Relaxed structures: SnSi2CGe2

One point defect at a time was put into SnSi2CGe2: Ge-on-C antisite; Si vacancy (next to 4 Ge); Si-on-Ge antisite (next to 4 Si). The perfect cell has 24 atoms. Its lattice was held, and the atoms relaxed.

A neutral Ge-on-C antisite in SnSi2CGe2 (P3m1), 24-atom cell, relaxed in PBEsol (GPAW) (doubtful: the result may have an error that comes from the set-up or the analysis):
{"group": "P3m1", "cell": {"a": 7.596, "c": 9.349}, "sites": [["C", "3d", 0.0018, 0.5009, 0.1012], ["Ge", "1a", 0, 0, 0.1069], ["Ge", "1b", "1/3", "2/3", 0.3929], ["Ge", "1c", "2/3", "1/3", 0.7623], ["Ge", "3d", 0.1697, 0.3393, 0.7408], ["Ge", "3d", 0.3472, 0.1736, 0.4085], ["Si", "1a", 0, 0, 0.3543], ["Si", "1b", "1/3", "2/3", 0.6429], ["Si", "3d", 0.0016, 0.5008, 0.3021], ["Si", "3d", 0.3412, 0.1706, 0.6625], ["Sn", "1c", "2/3", "1/3", 0.0367], ["Sn", "3d", 0.1819, 0.3638, 0.0195]]}

A neutral Si vacancy (next to 4 Ge) in SnSi2CGe2 (P3m1), 24-atom cell, relaxed in PBEsol (GPAW):
{"group": "P3m1", "cell": {"a": 7.596, "c": 9.349}, "sites": [["C", "1c", "2/3", "1/3", 0.1], ["C", "3d", 0.1637, 0.3273, 0.1064], ["Ge", "1a", 0, 0, 0.4375], ["Ge", "1b", "1/3", "2/3", 0.7437], ["Ge", "3d", 0.0021, 0.501, 0.4083], ["Ge", "3d", 0.273, 0.1365, 0.7324], ["Si", "1c", "2/3", "1/3", 0.3009], ["Si", "3d", 0.1604, 0.3208, 0.3088], ["Si", "3d", 0.506, 0.0121, 0.6657], ["Sn", "1b", "1/3", "2/3", 0.0314], ["Sn", "3d", 0.331, 0.1655, 0.0214]]}

A neutral Si-on-Ge antisite (next to 4 Si) in SnSi2CGe2 (P3m1), 24-atom cell, relaxed in PBEsol (GPAW):
{"group": "P3m1", "cell": {"a": 7.596, "c": 9.349}, "sites": [["C", "1c", "2/3", "1/3", 0.1036], ["C", "3d", 0.1663, 0.3327, 0.105], ["Ge", "1b", "1/3", "2/3", 0.7498], ["Ge", "3d", 0.3322, 0.1661, 0.7483], ["Ge", "3d", 0.5, 0, 0.4016], ["Si", "1a", 0, 0, 0.4004], ["Si", "1a", 0, 0, 0.6527], ["Si", "1c", "2/3", "1/3", 0.3066], ["Si", "3d", 0.1648, 0.3297, 0.308], ["Si", "3d", 0.5, 0.0001, 0.6576], ["Sn", "1b", "1/3", "2/3", 0.0327], ["Sn", "3d", 0.3327, 0.1663, 0.0309]]}
